Orthorhombic BaSrPt2Ge6 from first principles

BaSrPt2Ge6 was modelled from BaPtSn3 (I4mm) by replacing 50% of the Ba by Sr in an ordered pattern, then replacing Sn by Ge.

How was it computed?
Structure relaxed by r2SCAN in our DFT code. Relaxed separately: PBEsol (our DFT code), the machine-learned potential PET-OMAD-S and the hybrid HSEsol (our DFT code).

Computing times, on virtual CPUs of a shared AMD EPYC server
Method | k-points | One run
r2SCAN (our DFT code) | 5×5×5 | 1.7 min on 1 CPU
r2SCAN (VASP) | 5×5×5 | not given
PBEsol (our DFT code) | 5×5×5 | 50 s on 1 CPU
TM (VASP) | 5×5×5 | not given
r2SCAN+SOC (our DFT code) | 5×5×5 | 1.8 min on 2 CPUs
HSE06 (our DFT code) | 5×5×5 | 80 s on 6 CPUs
HSEsol (our DFT code) | 5×5×5 | 83 s on 6 CPUs
PET-OMAD-S | n/a | under 1 s on 1 CPU
One run is the wall time to compute the 10-atom cell from scratch, at fixed geometry with those k-points, plus any analysis of its bands, orbitals and charges, which differs between methods.

HSEsol tends to make a metal's bands too wide and its moments too large, so a GGA is often nearer to measurement. HSEsol is HSE06's screened hybrid on PBEsol in place of PBE. The density of states is a broadened average over interpolated bands, and can be 20% or more from the value at the Fermi level itself.

Where are the atoms?
data_BaSrPt2Ge6
_symmetry_space_group_name_H-M 'Amm2'
_symmetry_Int_Tables_number 38
_cell_length_a 6.455
_cell_length_b 6.453
_cell_length_c 10.157
_cell_angle_alpha 90
_cell_angle_beta 90
_cell_angle_gamma 90
loop_
_atom_site_label
_atom_site_fract_x
_atom_site_fract_y
_atom_site_fract_z
Ge1 0.5 0 0.9016
Ge2 0 0 0.4036
Ge3 0.2472 0.2476 0.2574
Sr1 0 0 0.0023
Ba1 0.5 0 0.5041
Pt1 0 0 0.652
Pt2 0.5 0 0.1492

What does the calculation predict?
Property | r2SCAN | PBEsol | PET-OMAD-S | HSEsol
Formation energy (eV/atom) | −0.667 | −0.693 | −0.680 | n/a
Volume per atom (Å³) | 21.15 | 20.69 | 20.68 | 20.43
Bulk modulus (GPa) | n/a | n/a | 81 | n/a
Density of states at E_F (states/eV per atom) | 0.32 | 0.32 | n/a | 0.29

It has no band gap in r2SCAN. It has none in HSE06 or HSEsol either.

What is known of its stability?
At 0 K, PET-OMAD-S finds no imaginary vibration in a supercell of 80 atoms.